Relaxed structures: CuBSe2

In CuBSe2, a fraction x of the Cu atoms was replaced by Ag. Every composition used one cell of 8 atoms with 2 of these sites, and the atoms and the lattice relaxed.

CuBSe2 (I-42d), relaxed in r2SCAN (VASP):
{"group": "I-42d", "cell": {"a": 5.289, "c": 9.67}, "sites": [["B", "4b", 0, 0, 0.5], ["Cu", "4a", 0, 0, 0], ["Se", "8d", 0.2035, 0.75, 0.625]]}

CuBSe2 (I-42d), relaxed in MS1 (VASP):
{"group": "I-42d", "cell": {"a": 5.266, "c": 9.686}, "sites": [["B", "4b", 0, 0, 0.5], ["Cu", "4a", 0, 0, 0], ["Se", "8d", 0.204, 0.75, 0.625]]}

CuBSe2 (I-42d), relaxed in LDA (SIESTA):
{"group": "I-42d", "cell": {"a": 5.272, "c": 9.605}, "sites": [["B", "4b", 0, 0, 0.5], ["Cu", "4a", 0, 0, 0], ["Se", "8d", 0.2046, 0.75, 0.625]]}

CuAgB2Se4 (I-4), relaxed in PBEsol (VASP):
{"group": "I-4", "cell": {"a": 5.449, "c": 9.517}, "sites": [["Ag", "2c", 0, 0.5, 0.25], ["B", "2b", 0, 0, 0.5], ["B", "2d", 0, 0.5, 0.75], ["Cu", "2a", 0, 0, 0], ["Se", "8g", 0.1895, 0.7393, 0.6194]]}

CuAgB2Se4 (I-4), relaxed in MS1 (VASP):
{"group": "I-4", "cell": {"a": 5.483, "c": 9.566}, "sites": [["Ag", "2c", 0, 0.5, 0.25], ["B", "2b", 0, 0, 0.5], ["B", "2d", 0, 0.5, 0.75], ["Cu", "2a", 0, 0, 0], ["Se", "8g", 0.1877, 0.7397, 0.6197]]}

CuAgB2Se4 (I-4), relaxed in LDA (SIESTA):
{"group": "I-4", "cell": {"a": 5.476, "c": 9.448}, "sites": [["Ag", "2c", 0, 0.5, 0.25], ["B", "2b", 0, 0, 0.5], ["B", "2d", 0, 0.5, 0.75], ["Cu", "2a", 0, 0, 0], ["Se", "8g", 0.1895, 0.7395, 0.6195]]}

AgBSe2 (I-42d), relaxed in MS1 (VASP):
{"group": "I-42d", "cell": {"a": 5.736, "c": 9.277}, "sites": [["Ag", "4a", 0, 0, 0], ["B", "4b", 0, 0, 0.5], ["Se", "8d", 0.1713, 0.75, 0.625]]}
